Relaxed structures: Ba2IrZnO6

In Ba2IrZnO6, every O atom was replaced by S or Se. Each began in the structure of Ba2IrZnO6, and the atoms and the lattice relaxed within its symmetry.

Ba2IrZnO6 (Fm-3m), spin-polarized, relaxed in PBEsol (VASP):
{"group": "Fm-3m", "cell": {"a": 8.055}, "sites": [["Ba", "8c", 0.25, 0.25, 0.25], ["Ir", "4b", 0, 0, 0.5], ["O", "24e", 0, 0, 0.2586], ["Zn", "4a", 0, 0, 0]]}

Ba2IrZnO6 (Fm-3m), spin-polarized, relaxed in WC (GPAW):
{"group": "Fm-3m", "cell": {"a": 8.058}, "sites": [["Ba", "8c", 0.25, 0.25, 0.25], ["Ir", "4b", 0, 0, 0.5], ["O", "24e", 0, 0, 0.2594], ["Zn", "4a", 0, 0, 0]]}

Ba2IrZnO6 (Fm-3m), spin-polarized, relaxed in SCAN+rVV10 (VASP):
{"group": "Fm-3m", "cell": {"a": 8.067}, "sites": [["Ba", "8c", 0.25, 0.25, 0.25], ["Ir", "4b", 0, 0, 0.5], ["O", "24e", 0, 0, 0.2592], ["Zn", "4a", 0, 0, 0]]}

Ba2IrZnS6 (Fm-3m), unstable to distortion according to a learned potential, relaxed in WC (GPAW):
{"group": "Fm-3m", "cell": {"a": 9.526}, "sites": [["Ba", "8c", 0.25, 0.25, 0.25], ["Ir", "4b", 0, 0, 0.5], ["S", "24e", 0, 0, 0.2531], ["Zn", "4a", 0, 0, 0]]}

Ba2IrZnS6 (Fm-3m), unstable to distortion according to a learned potential, relaxed in r2SCAN (GPAW):
{"group": "Fm-3m", "cell": {"a": 9.632}, "sites": [["Ba", "8c", 0.25, 0.25, 0.25], ["Ir", "4b", 0, 0, 0.5], ["S", "24e", 0, 0, 0.2544], ["Zn", "4a", 0, 0, 0]]}

Ba2IrZnS6 (Fm-3m), unstable to distortion according to a learned potential, relaxed in SCAN+rVV10 (VASP):
{"group": "Fm-3m", "cell": {"a": 9.562}, "sites": [["Ba", "8c", 0.25, 0.25, 0.25], ["Ir", "4b", 0, 0, 0.5], ["S", "24e", 0, 0, 0.2543], ["Zn", "4a", 0, 0, 0]]}

Ba2IrZnSe6 (Fm-3m), unstable to distortion according to a learned potential, relaxed in WC (GPAW):
{"group": "Fm-3m", "cell": {"a": 9.998}, "sites": [["Ba", "8c", 0.25, 0.25, 0.25], ["Ir", "4b", 0, 0, 0.5], ["Se", "24e", 0, 0, 0.2522], ["Zn", "4a", 0, 0, 0]]}

Ba2IrZnSe6 (Fm-3m), unstable to distortion according to a learned potential, relaxed in SCAN+rVV10 (VASP):
{"group": "Fm-3m", "cell": {"a": 10.024}, "sites": [["Ba", "8c", 0.25, 0.25, 0.25], ["Ir", "4b", 0, 0, 0.5], ["Se", "24e", 0, 0, 0.2535], ["Zn", "4a", 0, 0, 0]]}
